Mg4SSe2Te (Aem2)

Mg4SSe2Te was derived from Cd4SSe2Te (I-42m) by replacing Cd by Mg, then rearranging the Se and Te atoms into a pattern of space group Aem2.

The geometry is from HSE06 (VASP, 370 eV cutoff) under symmetry constraints. Single-point runs followed with G0W0@HSE06 (VASP).

Computing times, on virtual CPUs of a shared AMD EPYC server
Method | k-points | One run
HSE06 (VASP) | 2×2×2 | 7 min on 2 CPUs
r2SCAN (VASP) | 4×4×3 | 4.9 min on 1 CPU
mBJ (VASP) | 4×4×3 | 5.6 min on 1 CPU
DD-r2SCANH (VASP) | 2×2×2 | 2.9 min on 4 CPUs
G0W0@HSE06 (VASP) | 2×2×1 | 13 min on 16 CPUs
evGW@r2SCAN (VASP) | 2×2×1 | 9.7 min on 12 CPUs
One run is the wall time to compute the 16-atom cell from scratch, at fixed geometry with those k-points, plus any analysis of its bands, orbitals and charges, which differs between methods. One run of DD-r2SCANH (VASP) leaves out the run for its permittivity. Semilocal runs correct the energies, forces and stresses of HSE06 (VASP) for a coarse k-mesh, and a single run's time leaves them out.

The G0W0@HSE06 gap is rough, as its basis and k-mesh aren't fully converged. Spin-orbit coupling is left out of the properties listed below, though the crystal holds Te. The formation energy's elemental references include the S8 molecule. Optical values are for the mean permittivity over polarisations, from direct transitions, broadened by 0.1 eV or more, and lack excitons, local fields and phonons. They have a k-mesh of their own, which can leave them a few per cent off. For G0W0@HSE06 they come from the transitions of r2SCAN, all moved by the difference between the direct gaps, which can jump by a few tenths of an eV where that gap changes its k-point or its bands. For HSE06 they come from its own bands, often on a coarser mesh. The onset of absorption is not the band gap. In tests on known crystals, it was typically 23% too low in PBEsol and 8% too low in r2SCAN, but 9% too high with the hybrid HSE06. The HSE06 k-mesh is coarse, which can put its gap about 0.1 eV off.

data_Mg4SSe2Te
_symmetry_space_group_name_H-M 'Aem2'
_symmetry_Int_Tables_number 39
_cell_length_a 8.512
_cell_length_b 8.492
_cell_length_c 11.923
_cell_angle_alpha 90
_cell_angle_beta 90
_cell_angle_gamma 90
loop_
_atom_site_label
_atom_site_fract_x
_atom_site_fract_y
_atom_site_fract_z
S1 0.2599 0.25 0.2498
Se1 0.5 0 0.0004
Te1 0 0 0.4992
Mg1 0.265 0.0081 0.3663
Mg2 0.4919 0.25 0.1233
Mg3 0.0083 0.25 0.145
Se2 0.7405 0.25 0.2497

At 0 K, N12 in the program VASP finds a vibration that is very soft or unstable. In HSE06 another ordering, of space group Fmm2, lies 6 meV/atom lower.

Method | Band gap (eV) | Formation energy (eV/atom) | Volume per atom (Å³) | Onset of strong absorption (10 per μm), in eV
HSE06 | 2.70 | −1.331 | 26.93 | 4.70
G0W0@HSE06 | 3.35 | n/a | n/a | 5.19

In HSE06 the gap is nearly direct in this ordered cell; the valence edge is mainly Te p; the conduction edge is mainly Mg s and Se s. evGW@r2SCAN tends to overestimate gaps. The self-consistent evGW@r2SCAN in the program VASP gives a band gap of 3.57 eV. All-electron WC in the program FLEUR disagrees on the band gap, giving 1.73 eV. PBEsol in the program GPAW disagrees on the band gap, giving 1.76 eV.